Relaxed structures: AlB2N2P

In AlB2N2P, every Al atom was replaced by Ga or In. Each began in the structure of AlB2N2P, and the atoms and the lattice relaxed within its symmetry.

AlB2N2P (P3m1), relaxed in PBEsol (VASP):
{"group": "P3m1", "cell": {"a": 2.98, "c": 7.322}, "sites": [["Al", "1b", "1/3", "2/3", 0.3275], ["B", "1a", 0, 0, 0.0237], ["B", "1c", "2/3", "1/3", 0.653], ["N", "1a", 0, 0, 0.2389], ["N", "1b", "1/3", "2/3", 0.5876], ["P", "1c", "2/3", "1/3", 0.9193]]}

AlB2N2P (P3m1), relaxed in PBE (Quantum ESPRESSO):
{"group": "P3m1", "cell": {"a": 3.0, "c": 7.358}, "sites": [["Al", "1b", "1/3", "2/3", 0.3273], ["B", "1a", 0, 0, 0.0231], ["B", "1c", "2/3", "1/3", 0.6539], ["N", "1a", 0, 0, 0.2385], ["N", "1b", "1/3", "2/3", 0.5875], ["P", "1c", "2/3", "1/3", 0.9197]]}

GaB2N2P (P3m1), unstable to distortion according to a learned potential, relaxed in PBEsol (VASP):
{"group": "P3m1", "cell": {"a": 3.005, "c": 7.423}, "sites": [["B", "1a", 0, 0, 0.0206], ["B", "1c", "2/3", "1/3", 0.657], ["Ga", "1b", "1/3", "2/3", 0.3294], ["N", "1a", 0, 0, 0.2308], ["N", "1b", "1/3", "2/3", 0.5929], ["P", "1c", "2/3", "1/3", 0.9193]]}

GaB2N2P (P3m1), unstable to distortion according to a learned potential, relaxed in PBE (CP2K):
{"group": "P3m1", "cell": {"a": 3.039, "c": 7.487}, "sites": [["B", "1a", 0, 0, 0.019], ["B", "1c", "2/3", "1/3", 0.659], ["Ga", "1b", "1/3", "2/3", 0.3292], ["N", "1a", 0, 0, 0.2291], ["N", "1b", "1/3", "2/3", 0.5939], ["P", "1c", "2/3", "1/3", 0.9198]]}

InB2N2P (P3m1), unstable to distortion according to a learned potential, relaxed in PBEsol (VASP):
{"group": "P3m1", "cell": {"a": 3.115, "c": 7.835}, "sites": [["B", "1a", 0, 0, 0.0106], ["B", "1c", "2/3", "1/3", 0.6708], ["In", "1b", "1/3", "2/3", 0.3347], ["N", "1a", 0, 0, 0.2051], ["N", "1b", "1/3", "2/3", 0.6111], ["P", "1c", "2/3", "1/3", 0.9176]]}

InB2N2P (P3m1), unstable to distortion according to a learned potential, relaxed in PBE (Quantum ESPRESSO):
{"group": "P3m1", "cell": {"a": 3.144, "c": 7.874}, "sites": [["B", "1a", 0, 0, 0.0103], ["B", "1c", "2/3", "1/3", 0.672], ["In", "1b", "1/3", "2/3", 0.3338], ["N", "1a", 0, 0, 0.2049], ["N", "1b", "1/3", "2/3", 0.611], ["P", "1c", "2/3", "1/3", 0.918]]}

GaB2N2P (P3m1), held on the lattice of AlB2N2P, relaxed in PBEsol (VASP):
{"group": "P3m1", "cell": {"a": 2.98, "c": 7.322}, "sites": [["B", "1a", 0, 0, 0.0202], ["B", "1c", "2/3", "1/3", 0.6563], ["Ga", "1b", "1/3", "2/3", 0.3299], ["N", "1a", 0, 0, 0.2313], ["N", "1b", "1/3", "2/3", 0.5935], ["P", "1c", "2/3", "1/3", 0.9188]]}

GaB2N2P (P3m1), held on the lattice of AlB2N2P, relaxed in PBE (CP2K):
{"group": "P3m1", "cell": {"a": 3.001, "c": 7.355}, "sites": [["B", "1a", 0, 0, 0.0186], ["B", "1c", "2/3", "1/3", 0.6581], ["Ga", "1b", "1/3", "2/3", 0.3298], ["N", "1a", 0, 0, 0.2296], ["N", "1b", "1/3", "2/3", 0.5948], ["P", "1c", "2/3", "1/3", 0.9191]]}
